Crystal record: Sb3Te2Se2 (C2/m)

The starting structure is a calculated one from the Alexandria database (agm003309091).

How was it computed?
The geometry is from r2SCAN (our DFT code, 500 eV cutoff) under symmetry constraints. Values from PBEsol (our DFT code), the machine-learned potential MACE-MPA-0 and the hybrid HISS (our DFT code) follow a separate relaxation.

Computing times, on virtual CPUs of a shared AMD EPYC server
Method | k-points | One run
r2SCAN (our DFT code) | 9×9×5 | 78 s on 2 CPUs
r2SCAN (VASP) | 9×9×5 | not given
PBEsol (our DFT code) | 9×9×5 | 97 s on 1 CPU
revTPSS (VASP) | 9×9×5 | not given
mTASK (VASP) | 9×9×5 | not given
HISS (our DFT code) | 9×9×5 | 69 s on 16 CPUs
HSE06 (our DFT code) | 9×9×5 | 50 s on 16 CPUs
MACE-MPA-0 | n/a | under 1 s on 1 CPU
One run is the wall time to compute the 7-atom cell from scratch, at fixed geometry with those k-points, plus any analysis of its bands, orbitals and charges, which differs between methods.

HISS tends to make a metal's bands too wide and its moments too large, so a GGA is often nearer to measurement. HISS is a doubly range-separated hybrid on PBE, with exact exchange only at middle range. The density of states is a broadened average over interpolated bands, and can be 20% or more from the value at the Fermi level itself.

Where are the atoms?
The crystal is monoclinic (C2/m). Its primitive cell in POSCAR format:
Sb3Te2Se2
1.0
7.0745 -2.1137 0.0314
7.0745 2.1137 0.0314
-0.7215 0 7.3908
Se Sb Te
2 3 2
Direct
0.3726 0.3726 0.0909
0.6274 0.6274 0.9091
0 0 0
0.2606 0.2606 0.7546
0.7394 0.7394 0.2454
0.1198 0.1198 0.3825
0.8802 0.8802 0.6175

What does the calculation predict?
Method | Formation energy (eV/atom) | Bulk modulus (GPa) | Density of states within 0.4 eV of E_F (states/eV per atom) | Shear modulus (GPa)
r2SCAN | −0.122 | n/a | 0.37 | n/a
PBEsol | −0.133 | 34 | 0.38 | 13
MACE-MPA-0 | −0.190 | 16 | n/a | 11
HISS | n/a | n/a | 0.27 | n/a

What is known of its stability?
At 0 K, PBEsol finds no imaginary vibration at the zone centre.